Relaxed structures: Mg2Sn2As3

One point defect at a time was put into Mg2Sn2As3: Mg vacancy (3-fold site); Sn vacancy (3-fold site); Mg-on-Sn antisite (6-fold site). The perfect cell has 28 atoms. Its lattice was held, and the atoms relaxed.

A neutral Mg vacancy (3-fold site) in Mg2Sn2As3 (R3m), 28-atom cell, relaxed in PBE:
{"group": "R3m", "cell": {"a": 8.112, "c": 35.359}, "sites": [["As", "3a", 0, 0, 0.4249], ["As", "3a", 0, 0, 0.5775], ["As", "3a", 0, 0, 0.9968], ["As", "9b", 0.1679, 0.3357, 0.3339], ["As", "9b", 0.1692, 0.3384, 0.7608], ["As", "9b", 0.17, 0.34, 0.9056], ["Mg", "3a", 0, 0, 0.2932], ["Mg", "9b", 0.0056, 0.5028, 0.2915], ["Mg", "9b", 0.0059, 0.5029, 0.1291], ["Sn", "3a", 0, 0, 0.7194], ["Sn", "3a", 0, 0, 0.8659], ["Sn", "9b", 0.0041, 0.5021, 0.712], ["Sn", "9b", 0.1733, 0.3466, 0.1982]]}

A neutral Sn vacancy (3-fold site) in Mg2Sn2As3 (R3m), 28-atom cell, relaxed in PBE:
27
Lattice="0 8.1121 0 0 -4.0561 -7.0253 -11.7864 -4.0561 2.3418" pbc="T T T"
As -5.978 -6.065 -5.816
Sn -1.342 -2.255 -5.536
Sn -1.123 1.953 -5.271
Mg -4.322 -4.077 -5.081
As -9.454 -4.325 -4.96
As -9.248 0.021 -4.889
Mg -4.552 -0.044 -4.686
Sn -7.418 -1.987 -3.638
As -3.193 -2.265 -3.467
Sn -7.627 2.103 -3.499
Mg -10.457 -3.887 -2.585
Mg -10.447 0.141 -2.536
As -1.62 1.967 -2.549
As -5.916 0.069 -2.363
As -5.729 4.062 -2.434
Sn -1.31 4.616 -1.939
As -9.172 -1.914 -1.355
Mg -4.132 1.997 -1.345
As -9.481 2.19 -1.16
Mg -4.445 -1.876 -1.034
Sn -7.497 4.115 -0.168
Sn -7.606 0.068 -0.04
As -2.326 -0.328 0.08
As -2.585 4.041 0.474
Mg -10.829 -2.248 0.792
As -5.869 2.068 0.915
Mg -10.612 1.979 1.274

A neutral Mg-on-Sn antisite (6-fold site) in Mg2Sn2As3 (R3m), 28-atom cell, relaxed in PBE:
{"group": "R3m", "cell": {"a": 8.112, "c": 35.359}, "sites": [["As", "3a", 0, 0, 0.0747], ["As", "3a", 0, 0, 0.4992], ["As", "3a", 0, 0, 0.9275], ["As", "9b", 0.001, 0.5005, 0.0743], ["As", "9b", 0.001, 0.5005, 0.9268], ["As", "9b", 0.1689, 0.3379, 0.8339], ["Mg", "3a", 0, 0, 0.2128], ["Mg", "3a", 0, 0, 0.626], ["Mg", "3a", 0, 0, 0.7962], ["Mg", "9b", 0.0049, 0.5025, 0.792], ["Mg", "9b", 0.1688, 0.3375, 0.9617], ["Sn", "3a", 0, 0, 0.3656], ["Sn", "9b", 0.1668, 0.3336, 0.6991], ["Sn", "9b", 0.1671, 0.3341, 0.5449]]}
